Crystal record: BiAlO2Te (I4mm)

BiAlO2Te was built from BiInO2Se (I4mm; itself made from Bi2O2Se by substitution) by replacing Se by Te, then replacing In by Al.

The DFT code relaxed the cell in LDA, with the DFT code's soft PAW datasets, plane waves to 420 eV, Gaussian smearing of 0.1 eV. A copy was also relaxed with the machine-learned potential SevenNet-l3i5 and r2SCAN.

Computing times, on virtual CPUs of a shared Intel Xeon (Granite Rapids) server
Method | k-points | One run
LDA | 11×11×11 | 78 s on 1 CPU
r2SCAN | 11×11×11 | 68 s on 1 CPU
SevenNet-l3i5 | n/a | under 1 s on 1 CPU
One run is the wall time to compute the 5-atom cell from scratch, at fixed geometry with those k-points, plus any analysis of its bands, orbitals and charges, which differs between methods.

A machine-learned potential finds that this structure, once disturbed, distorts and gains at least 120 meV per atom. The density of states is a broadened average over interpolated bands, and can be 20% or more from the value at the Fermi level itself. Spin-orbit coupling is left out of the properties listed below, though the crystal holds Bi and Te.

Property | LDA | SevenNet-l3i5 | r2SCAN
Band gap (eV) | 0.00 | n/a | 0.45
Formation energy (eV/atom) | −1.499 | −1.329 | −1.382
Volume per atom (Å³) | 17.22 | 19.67 | 18.71
Density of states at E_F (states/eV per atom) | 0.09 | n/a | n/a
Highest phonon at Γ (cm⁻¹) | 623 | 564 | n/a

It has no band gap in LDA, and the states at the Fermi level are mainly Te p and Bi p.

At 0 K, LDA finds no imaginary vibration at the zone centre, though SevenNet-l3i5 finds almost no stiffness against one strain.

The crystal is tetragonal (I4mm). Its primitive cell in extended XYZ format, in Å:
5
Lattice="0 -3.7065 0 -3.7065 0 0 1.8533 -1.8533 -6.266" pbc="T T T"
O 0 -1.853 -2.83
O -1.853 -3.707 -2.83
Te -1.853 -1.853 -6.114
Al -1.853 -1.853 -2.576
Bi 0 -3.707 -4.449